Relaxed structures: Pb4CdTe5

The outermost plane of Te on both faces of a (100) film of Pb4CdTe5 was replaced by S or Se. The film has 20 atoms in its cell. They relaxed, at the in-plane lattice that an earlier step gave it.

A (100) film of Pb4CdTe5, about 8 Å thick ({322} on the underlying cubic axes), relaxed in PBEsol (our DFT code):
20
Lattice="18.481 0 0 0 4.4939 0 0 0 19.9689" pbc="T T F"
Te 1.719 0 6.484
Pb 11.475 2.247 6.927
Te 5.615 2.247 6.977
Pb 15.299 0 7.735
Cd 0.851 2.247 7.937
Te 10.018 0 8.26
Pb 4.045 0 8.401
Pb 7.761 2.247 8.895
Te 13.688 2.247 9.076
Te 17.574 0 9.477
Te 2.569 2.247 10.492
Te 6.455 0 10.893
Pb 12.382 0 11.074
Pb 16.098 2.247 11.568
Te 10.125 2.247 11.709
Cd 0.81 0 12.032
Pb 4.844 2.247 12.234
Pb 8.668 0 13.042
Te 14.528 0 12.992
Te 18.424 2.247 13.484

A (100) film of Pb4CdTe5, about 8 Å thick ({322} on the underlying cubic axes), relaxed in r2SCAN (VASP):
20
Lattice="18.481 0 0 0 4.4939 0 0 0 19.9689" pbc="T T F"
Te 1.719 0 6.364
Pb 11.513 2.247 6.77
Te 5.706 2.247 6.893
Pb 15.374 0 7.662
Cd 0.851 2.247 7.864
Te 9.998 0 8.046
Pb 4.066 0 8.288
Pb 7.774 2.247 8.905
Te 13.695 2.247 8.972
Te 17.581 0 9.484
Te 2.561 2.247 10.485
Te 6.448 0 10.997
Pb 12.369 0 11.064
Pb 16.077 2.247 11.681
Te 10.145 2.247 11.923
Cd 0.811 0 12.105
Pb 4.768 2.247 12.307
Te 14.437 0 13.076
Pb 8.63 0 13.199
Te 18.424 2.247 13.605

A (100) film of Pb4CdTe5, about 8 Å thick ({322} on the underlying cubic axes), with S for the outermost Te, relaxed in PBEsol (our DFT code):
20
Lattice="18.481 0 0 0 4.4939 0 0 0 20.0112" pbc="T T F"
Pb 11.37 2.247 6.892
S 1.899 0 6.998
Te 5.552 2.247 7.105
Pb 15.255 0 7.652
Cd 1.147 2.247 7.997
Te 9.967 0 8.278
Pb 4.059 0 8.607
Pb 7.737 2.247 8.982
Te 13.631 2.247 8.981
Te 17.591 0 9.308
Te 2.552 2.247 10.704
Te 6.512 0 11.03
Pb 12.406 0 11.029
Pb 16.084 2.247 11.404
Te 10.176 2.247 11.733
Cd 0.515 0 12.014
Pb 4.888 2.247 12.36
Te 14.591 0 12.906
S 18.244 2.247 13.014
Pb 8.773 0 13.12

A (100) film of Pb4CdTe5, about 8 Å thick ({322} on the underlying cubic axes), with S for the outermost Te, relaxed in r2SCAN (VASP):
20
Lattice="18.481 0 0 0 4.4939 0 0 0 20.0112" pbc="T T F"
Pb 11.431 2.247 6.738
S 1.921 0 6.892
Te 5.645 2.247 7.007
Pb 15.319 0 7.59
Cd 1.133 2.247 7.918
Te 9.957 0 8.062
Pb 4.09 0 8.492
Te 13.64 2.247 8.901
Pb 7.763 2.247 8.97
Te 17.597 0 9.322
Te 2.546 2.247 10.689
Pb 12.38 0 11.041
Te 6.503 0 11.111
Pb 16.053 2.247 11.519
Te 10.186 2.247 11.949
Cd 0.529 0 12.093
Pb 4.824 2.247 12.422
Te 14.498 0 13.004
S 18.222 2.247 13.119
Pb 8.712 0 13.274

A (100) film of Pb4CdTe5, about 8 Å thick ({322} on the underlying cubic axes), with Se for the outermost Te, relaxed in PBEsol (our DFT code):
20
Lattice="18.481 0 0 0 4.4939 0 0 0 20.0112" pbc="T T F"
Se 1.838 0 6.785
Pb 11.413 2.247 6.918
Te 5.575 2.247 7.062
Pb 15.273 0 7.696
Cd 1.033 2.247 7.974
Te 9.989 0 8.283
Pb 4.049 0 8.531
Pb 7.745 2.247 8.954
Te 13.656 2.247 9.031
Te 17.59 0 9.379
Te 2.553 2.247 10.632
Te 6.487 0 10.98
Pb 12.398 0 11.057
Pb 16.094 2.247 11.481
Te 10.154 2.247 11.728
Cd 0.628 0 12.038
Pb 4.87 2.247 12.315
Te 14.568 0 12.949
Pb 8.729 0 13.094
Se 18.305 2.247 13.226

A (100) film of Pb4CdTe5, about 8 Å thick ({322} on the underlying cubic axes), with Se for the outermost Te, relaxed in r2SCAN (VASP):
20
Lattice="18.481 0 0 0 4.4939 0 0 0 20.0112" pbc="T T F"
Se 1.853 0 6.686
Pb 11.46 2.247 6.76
Te 5.674 2.247 6.972
Pb 15.336 0 7.625
Cd 1.022 2.247 7.905
Te 9.97 0 8.064
Pb 4.084 0 8.419
Te 13.66 2.247 8.938
Pb 7.77 2.247 8.957
Te 17.59 0 9.389
Te 2.553 2.247 10.623
Te 6.483 0 11.074
Pb 12.373 0 11.054
Pb 16.058 2.247 11.593
Te 10.173 2.247 11.947
Cd 0.64 0 12.107
Pb 4.806 2.247 12.386
Te 14.468 0 13.039
Pb 8.683 0 13.252
Se 18.29 2.247 13.325
